Relaxed structures: Ti2ZnAl3

Films of Ti2ZnAl3 with (10-10) faces were cut to different thicknesses. Each has the bulk's composition, and bare surfaces. Indices refer to the conventional cell of the ordered crystal (P63/mmc). The in-plane lattice was held at the bulk's, and all atoms relaxed.

Ti2ZnAl3 (P63/mmc), relaxed in PBEsol:
{"group": "P6_3/mmc", "cell": {"a": 5.128, "c": 8.055}, "sites": [["Al", "6h", 0.1713, 0.3426, 0.75], ["Ti", "4f", "1/3", "2/3", 0.071], ["Zn", "2a", 0, 0, 0]]}

Ti2ZnAl3 (P63/mmc), relaxed in r2SCAN+rVV10:
{"group": "P6_3/mmc", "cell": {"a": 5.134, "c": 8.078}, "sites": [["Al", "6h", 0.1712, 0.3424, 0.75], ["Ti", "4f", "1/3", "2/3", 0.0704], ["Zn", "2a", 0, 0, 0]]}

The (10-10) surface of Ti2ZnAl3 (P63/mmc), 4.4 Å film, relaxed in r2SCAN:
12
Lattice="5.1442 0 0 0 8.0935 0 0 0 16.0429" pbc="T T F"
Al 2.572 2.023 6.369
Ti 0 0.592 6.796
Ti 0 3.455 6.796
Al 1.228 6.07 7.213
Al 3.916 6.07 7.213
Zn 2.572 0 8.021
Zn 2.572 4.047 8.021
Al 1.228 2.023 8.83
Al 3.916 2.023 8.83
Ti 0 4.639 9.247
Ti 0 7.502 9.247
Al 2.572 6.07 9.674

The (10-10) surface of Ti2ZnAl3 (P63/mmc), 4.4 Å film, relaxed in PBEsol:
12
Lattice="5.128 0 0 0 8.0548 0 0 0 16.0429" pbc="T T F"
Al 2.564 2.014 6.367
Ti 0 0.597 6.824
Ti 0 3.431 6.824
Al 1.227 6.041 7.192
Al 3.901 6.041 7.192
Zn 2.564 0 8.021
Zn 2.564 4.027 8.021
Al 1.227 2.014 8.851
Al 3.901 2.014 8.851
Ti 0 4.624 9.219
Ti 0 7.458 9.219
Al 2.564 6.041 9.676

The (10-10) surface of Ti2ZnAl3 (P63/mmc), 4.4 Å film, relaxed in r2SCAN+rVV10:
12
Lattice="5.1336 0 0 0 8.0784 0 0 0 16.0429" pbc="T T F"
Al 2.567 2.02 6.367
Ti 0 0.591 6.794
Ti 0 3.448 6.794
Al 1.226 6.059 7.21
Al 3.908 6.059 7.21
Zn 2.567 0 8.021
Zn 2.567 4.039 8.021
Al 1.226 2.02 8.833
Al 3.908 2.02 8.833
Ti 0 4.63 9.249
Ti 0 7.487 9.249
Al 2.567 6.059 9.676

The (10-10) surface of Ti2ZnAl3 (P63/mmc), 8.9 Å film, relaxed in r2SCAN:
24
Lattice="5.1442 0 0 0 8.0935 0 0 0 20.4839" pbc="T T F"
Al 2.572 2.023 6.302
Ti 0 0.641 6.772
Ti 0 3.406 6.772
Al 1.201 6.07 7.197
Al 3.943 6.07 7.197
Zn 2.572 0.001 7.957
Zn 2.572 4.046 7.957
Al 1.268 2.023 8.81
Al 3.877 2.023 8.81
Ti 0 4.612 9.455
Al 2.572 6.07 9.48
Ti 0 7.529 9.455
Ti 2.572 0.565 11.029
Al 0 2.023 11.004
Ti 2.572 3.482 11.029
Al 1.304 6.07 11.674
Al 3.84 6.07 11.674
Zn 0 4.048 12.527
Zn 0 8.093 12.527
Al 1.371 2.023 13.287
Al 3.773 2.023 13.287
Ti 2.572 4.687 13.712
Ti 2.572 7.453 13.712
Al 0 6.07 14.182

The (10-10) surface of Ti2ZnAl3 (P63/mmc), 8.9 Å film, relaxed in PBEsol:
24
Lattice="5.128 0 0 0 8.0548 0 0 0 20.4839" pbc="T T F"
Al 2.564 2.014 6.299
Ti 0 0.643 6.801
Ti 0 3.384 6.801
Al 1.198 6.041 7.186
Al 3.93 6.041 7.186
Zn 2.564 0.002 7.965
Zn 2.564 4.026 7.965
Al 1.264 2.014 8.819
Al 3.864 2.014 8.819
Ti 0 4.595 9.455
Al 2.564 6.041 9.476
Ti 0 7.488 9.455
Ti 2.564 0.567 11.029
Al 0 2.014 11.008
Ti 2.564 3.46 11.029
Al 1.3 6.041 11.665
Al 3.828 6.041 11.665
Zn 0 4.029 12.519
Zn 0 8.053 12.519
Al 1.366 2.014 13.298
Al 3.762 2.014 13.298
Ti 2.564 4.671 13.683
Ti 2.564 7.411 13.683
Al 0 6.041 14.185

The (10-10) surface of Ti2ZnAl3 (P63/mmc), 8.9 Å film, relaxed in r2SCAN+rVV10:
24
Lattice="5.1336 0 0 0 8.0784 0 0 0 20.4839" pbc="T T F"
Al 2.567 2.02 6.304
Ti 0 0.639 6.775
Ti 0 3.401 6.775
Al 1.2 6.059 7.196
Al 3.934 6.059 7.196
Zn 2.567 0.001 7.965
Zn 2.567 4.038 7.965
Al 1.265 2.02 8.812
Al 3.868 2.02 8.812
Ti 0 4.602 9.459
Al 2.567 6.059 9.482
Ti 0 7.516 9.459
Ti 2.567 0.563 11.025
Al 0 2.02 11.002
Ti 2.567 3.477 11.025
Al 1.302 6.059 11.672
Al 3.832 6.059 11.672
Zn 0 4.041 12.519
Zn 0 8.077 12.519
Al 1.367 2.02 13.288
Al 3.766 2.02 13.288
Ti 2.567 4.678 13.709
Ti 2.567 7.44 13.709
Al 0 6.059 14.18

The (10-10) surface of Ti2ZnAl3 (P63/mmc), 13.3 Å film, relaxed in r2SCAN:
36
Lattice="5.1442 0 0 0 8.0935 0 0 0 24.925" pbc="T T F"
Al 2.572 2.023 6.289
Ti 0 0.642 6.759
Ti 0 3.404 6.759
Al 1.2 6.07 7.199
Al 3.945 6.07 7.199
Zn 2.572 4.049 7.956
Zn 2.572 8.092 7.956
Al 1.271 2.023 8.786
Al 3.874 2.023 8.786
Ti 0 4.597 9.472
Al 2.572 6.07 9.484
Ti 0 7.543 9.472
Ti 2.572 0.582 11.007
Al 0 2.023 10.953
Ti 2.572 3.465 11.007
Al 1.322 6.07 11.677
Al 3.822 6.07 11.677
Zn 0 0 12.462
Zn 0 4.047 12.462
Al 1.322 2.023 13.248
Al 3.822 2.023 13.248
Ti 2.572 4.628 13.918
Ti 2.572 7.512 13.918
Al 0 6.07 13.972
Al 2.572 2.023 15.441
Ti 0 0.55 15.453
Ti 0 3.496 15.453
Al 1.271 6.07 16.139
Al 3.874 6.07 16.139
Zn 2.572 0.002 16.969
Zn 2.572 4.045 16.969
Al 1.2 2.023 17.726
Al 3.945 2.023 17.726
Ti 0 4.689 18.166
Ti 0 7.451 18.166
Al 2.572 6.07 18.636

The (10-10) surface of Ti2ZnAl3 (P63/mmc), 13.3 Å film, relaxed in PBEsol:
36
Lattice="5.128 0 0 0 8.0548 0 0 0 24.925" pbc="T T F"
Al 2.564 2.014 6.291
Ti 0 0.645 6.791
Ti 0 3.382 6.791
Al 1.198 6.041 7.196
Al 3.93 6.041 7.196
Zn 2.564 4.029 7.97
Zn 2.564 8.053 7.97
Al 1.268 2.014 8.8
Al 3.86 2.014 8.8
Ti 0 4.583 9.48
Al 2.564 6.041 9.488
Ti 0 7.499 9.48
Ti 2.564 0.583 11.013
Al 0 2.014 10.959
Ti 2.564 3.445 11.013
Al 1.319 6.041 11.675
Al 3.809 6.041 11.675
Zn 0 0 12.462
Zn 0 4.027 12.462
Al 1.319 2.014 13.25
Al 3.809 2.014 13.25
Ti 2.564 4.61 13.912
Ti 2.564 7.472 13.912
Al 0 6.041 13.966
Ti 0 0.556 15.445
Al 2.564 2.014 15.437
Ti 0 3.472 15.445
Al 1.268 6.041 16.125
Al 3.86 6.041 16.125
Zn 2.564 0.002 16.955
Zn 2.564 4.026 16.955
Al 1.198 2.014 17.729
Al 3.93 2.014 17.729
Ti 0 4.673 18.134
Ti 0 7.409 18.134
Al 2.564 6.041 18.634

The (10-10) surface of Ti2ZnAl3 (P63/mmc), 13.3 Å film, relaxed in r2SCAN+rVV10:
36
Lattice="5.1336 0 0 0 8.0784 0 0 0 24.925" pbc="T T F"
Al 2.567 2.02 6.295
Ti 0 0.639 6.766
Ti 0 3.4 6.766
Al 1.199 6.059 7.202
Al 3.935 6.059 7.202
Zn 2.567 4.041 7.968
Zn 2.567 8.077 7.968
Al 1.268 2.02 8.792
Al 3.866 2.02 8.792
Ti 0 4.588 9.478
Al 2.567 6.059 9.489
Ti 0 7.53 9.478
Ti 2.567 0.579 11.009
Al 0 2.02 10.956
Ti 2.567 3.46 11.009
Al 1.319 6.059 11.678
Al 3.814 6.059 11.678
Zn 0 0 12.462
Zn 0 4.039 12.462
Al 1.319 2.02 13.247
Al 3.814 2.02 13.247
Ti 2.567 4.618 13.916
Ti 2.567 7.5 13.916
Al 0 6.059 13.969
Ti 0 0.549 15.447
Al 2.567 2.02 15.436
Ti 0 3.491 15.447
Al 1.268 6.059 16.133
Al 3.866 6.059 16.133
Zn 2.567 0.001 16.957
Zn 2.567 4.038 16.957
Al 1.199 2.02 17.723
Al 3.935 2.02 17.723
Ti 0 4.678 18.159
Ti 0 7.439 18.159
Al 2.567 6.059 18.63
